Computed properties of Sc2Hf5ZrN8 (I4/mmm)

Sc2Hf5ZrN8 was derived from ScZr3N4 (Pm-3m) by replacing 83.3% of the Zr by Hf in an ordered pattern.

We optimised the atoms and lattice with plane-wave r2SCAN in VASP, keeping the symmetry. For comparison we relaxed it with the machine-learned potential PET-OMat-S and N12 (VASP).

Computing times, on virtual CPUs of a shared Intel Xeon server
Method | k-points | One run
r2SCAN (VASP) | 6×6×6 | 3.1 min on 4 CPUs
N12 (VASP) | 6×6×6 | 3.7 min on 2 CPUs
PET-OMat-S | n/a | under 1 s on 1 CPU
One run is the wall time to compute the 16-atom cell from scratch, at fixed geometry with those k-points, plus any analysis of its bands, orbitals and charges, which differs between methods.

N12 is a nonseparable gradient functional of the Minnesota family, fitted to molecules and solids. The density of states is a broadened average over interpolated bands, and can be 20% or more from the value at the Fermi level itself.

The crystal is tetragonal (I4/mmm). Its primitive cell in fractional coordinates:
a, b, c = 6.387, 6.387, 6.387 Å; α, β, γ = 90.01°, 60.01°, 60.01°
N 0.5 0.2456 0.7456
N 0.5 0.7544 0.2544
N 0.5 0.7538 0.7462
N 0.5 0.2462 0.2538
N 0.0076 0.2462 0.7462
N 0.9924 0.7538 0.2538
N 0 0.25 0.25
N 0 0.75 0.75
Sc 0 0 0
Sc 0 0.5 0.5
Hf 0 0.5 0
Hf 0 0 0.5
Hf 0.5 0 0
Hf 0.5 0.5 0.5
Hf 0.5 0 0.5
Zr 0.5 0.5 0

Property | r2SCAN | PET-OMat-S | N12
Formation energy (eV/atom) | −2.092 | −1.898 | −1.756
Volume per atom (Å³) | 11.51 | 11.65 | 11.15
Bulk modulus (GPa) | n/a | 240 | n/a
Density of states within 0.4 eV of E_F (states/eV per atom) | 0.28 | n/a | 0.28

It has no band gap in r2SCAN, and the states at the Fermi level are mainly Hf d and Sc d.

At 0 K, PET-OMat-S finds no imaginary vibration at the zone centre.